Tetragonal Sr2Zn2BiSbF2 from first principles

This crystal was derived from Ba2Zn2AsSbF2 (P4mm) by replacing As by Bi, then replacing Ba by Sr.

We optimised the atoms and lattice with plane-wave r2SCAN in our DFT code, keeping the symmetry. For comparison we relaxed it with the hybrid HSE06 (our DFT code), PBEsol (our DFT code) and r2SCAN+rVV10+SOC (our DFT code).

Computing times, on virtual CPUs of a shared AMD EPYC server
Method | k-points | One run
r2SCAN (our DFT code) | 9×9×4 | 85 s on 1 CPU
PBEsol (our DFT code) | 9×9×4 | 55 s on 1 CPU
MS0 (VASP) | 9×9×4 | not given
r2SCAN+rVV10+SOC (our DFT code) | 9×9×4 | 85 s on 2 CPUs
HSE12s (VASP) | 5×5×2 | not given
HSE06 (our DFT code) | 9×9×4 | 63 s on 8 CPUs
One run is the wall time to compute the 8-atom cell from scratch, at fixed geometry with those k-points, plus any analysis of its bands, orbitals and charges, which differs between methods.

The crystal is tetragonal (P4mm). Its primitive cell in POSCAR format:
Sr2Zn2BiSbF2
1.0
4.3323 0 0
0 0 -4.3323
0 9.5105 0
F Zn Bi Sb Sr
2 2 1 1 2
Direct
0.5 0 0.1685
0 0.5 0.1685
0.5 0 0.662
0 0.5 0.662
0.5 0.5 0.8472
0 0 0.4865
0 0 0.0352
0.5 0.5 0.307

Sr has 4 F at 2.51 to 2.54 Å.

Property | Method and value
Band gap (eV) | r2SCAN gives 0.10, HSE06 gives 0.47, PBEsol gives 0.00, r2SCAN+rVV10+SOC gives 0.00
Formation energy (eV/atom) | r2SCAN gives −1.917, HSE06 gives −1.851, PBEsol gives −1.733, r2SCAN+rVV10+SOC gives −1.927
Volume per atom (Å³) | r2SCAN gives 22.31, HSE06 gives 22.59, PBEsol gives 21.68, r2SCAN+rVV10+SOC gives 21.86
Harmonic-mean electron mass (m_e) | HSE06 gives 0.170
Highest TO phonon at Γ (cm⁻¹) | r2SCAN gives 257, HSE06 gives 250, PBEsol gives 253

The r2SCAN gap is so narrow that the bands may be crossed or inverted. Local-orbital BLYP in the program SIESTA disagrees on the volume per atom, giving 24.39 Å³.

At 0 K, r2SCAN finds no imaginary vibration at the zone centre, though PBEsol finds it unstable against strain.